Crystal record: Ti3AgGa2 (P4/mmm)

This crystal was built from Sc3ZnGa2 (P4/mmm) by replacing Zn by Ag, then replacing Sc by Ti.

Structure relaxed by r2SCAN in a DFT program. Relaxed separately: the hybrid HSE06, PBEsol and r2SCAN+D3(BJ).

Computing times, on virtual CPUs of a shared Intel Xeon server
Method | k-points | One run
r2SCAN | 12×12×4 | 88 s on 1 CPU
PBEsol | 12×12×4 | 64 s on 1 CPU
r2SCAN+D3(BJ) | 12×12×4 | 54 s on 1 CPU
HSE06 | 10×10×3 | 50 s on 4 CPUs
One run is the wall time to compute the 6-atom cell from scratch, at fixed geometry with those k-points, plus any analysis of its bands, orbitals and charges, which differs between methods.

The cell's proportions changed by 40% as it relaxed. HSE06 tends to make a metal's bands too wide and its moments too large, so a GGA is often nearer to measurement. The density of states is a broadened average over interpolated bands, and can be 20% or more from the value at the Fermi level itself.

{"space_group": "P4/mmm (No. 123)", "abc_angstrom": [2.818, 2.818, 11.99], "angles": [90, 90, 90], "sites": [["Ti", "1a", 0, 0, 0], ["Ti", "2g", 0, 0, 0.3219], ["Ag", "1d", 0.5, 0.5, 0.5], ["Ga", "2h", 0.5, 0.5, 0.1631]]}

At 0 K, r2SCAN finds no imaginary vibration at the zone centre.

Formation energy (eV/atom): r2SCAN gives −0.336, HSE06 gives −0.311, PBEsol gives −0.359, r2SCAN+D3(BJ) gives −0.359
Volume per atom (Å³): r2SCAN gives 15.87, HSE06 gives 15.95, PBEsol gives 15.48, r2SCAN+D3(BJ) gives 15.54
Bulk modulus (GPa): PBEsol gives 130
Density of states at E_F (states/eV per atom): r2SCAN gives 0.85, HSE06 gives 0.64, PBEsol gives 0.90, r2SCAN+D3(BJ) gives 0.83
Highest phonon at Γ (cm⁻¹): r2SCAN gives 268, HSE06 gives 265, PBEsol gives 269

It has no band gap in r2SCAN, and the states at the Fermi level are mainly Ti d. It has none in HSE06 either. The machine-learned potential PET-OMat-S has no result, as it relaxes the crystal to another structure.